Computed properties of SnPt2S2TeSe3 (Cm)

SnPt2S2TeSe3 was derived from HfPt2S2Se4 (C2/m; itself made from PtSe2 by substitution) by replacing Hf by Sn, then replacing 25% of the Se by Te in an ordered pattern.

How was it computed?
The geometry is from r2SCAN+D3(BJ) (our DFT code, 500 eV cutoff) under symmetry constraints. Values from the hybrid HSE06+D3(BJ) (our DFT code) follow a separate relaxation.

Computing times, on virtual CPUs of a shared AMD EPYC server
Method | k-points | One run
r2SCAN+D3(BJ) (our DFT code) | 8×8×4 | 3 min on 1 CPU
rMS-RPBEl (VASP) | 8×8×4 | not given
HISS+SOC (our DFT code) | 5×5×2 | 6.2 min on 8 CPUs
HSE06+D3(BJ) (our DFT code) | 8×8×4 | 1.7 min on 8 CPUs
One run is the wall time to compute the 9-atom cell from scratch, at fixed geometry with those k-points, plus any analysis of its bands, orbitals and charges, which differs between methods.

Spin-orbit coupling is left out of the properties listed below, though the crystal holds Pt and Te. The formation energy's elemental references include the S8 molecule. HSE06+D3(BJ) (our DFT code): In tests on layered crystals, this functional made a layer's own lattice about 1% too small, and put the layers about 3% too close.

Where are the atoms?
The crystal is monoclinic (Cm). Its primitive cell in JSON:
{"lattice_angstrom": [[6.5188, -1.8794, 0.1145], [6.5188, 1.8794, 0.1145], [-1.8222, 0.0, 8.3523]], "species": ["S", "S", "Te", "Se", "Se", "Se", "Sn", "Pt", "Pt"], "fractional": [[0.4829, 0.4829, 0.708], [0.5139, 0.5139, 0.3], [0.8654, 0.8654, 0.9732], [0.1973, 0.1973, 0.6434], [0.7953, 0.7953, 0.3566], [0.1493, 0.1493, 0.0174], [0.995, 0.995, 0.5019], [0.6678, 0.6678, 0.8263], [0.333, 0.333, 0.1732]]}

What does the calculation predict?
Method | Band gap (eV) | Formation energy (eV/atom) | Volume per atom (Å³)
r2SCAN+D3(BJ) | 0.43 | −0.497 | 22.83
HSE06+D3(BJ) | 0.08 | −0.517 | 20.77

In r2SCAN+D3(BJ) the valence edge is mainly Se p, S p and Te p; the conduction edge is mainly Se p and Pt d. The hybrid HISS+SOC in our DFT code disagrees on the band gap, giving 0.90 eV.

What is known of its stability?
At 0 K, r2SCAN+D3(BJ) finds no imaginary vibration at the zone centre. Its r2SCAN+D3(BJ) energy of mixing from SnPt2S2Se4 and SnPt2S2Te4 in the C2/m structure is −7 meV/atom.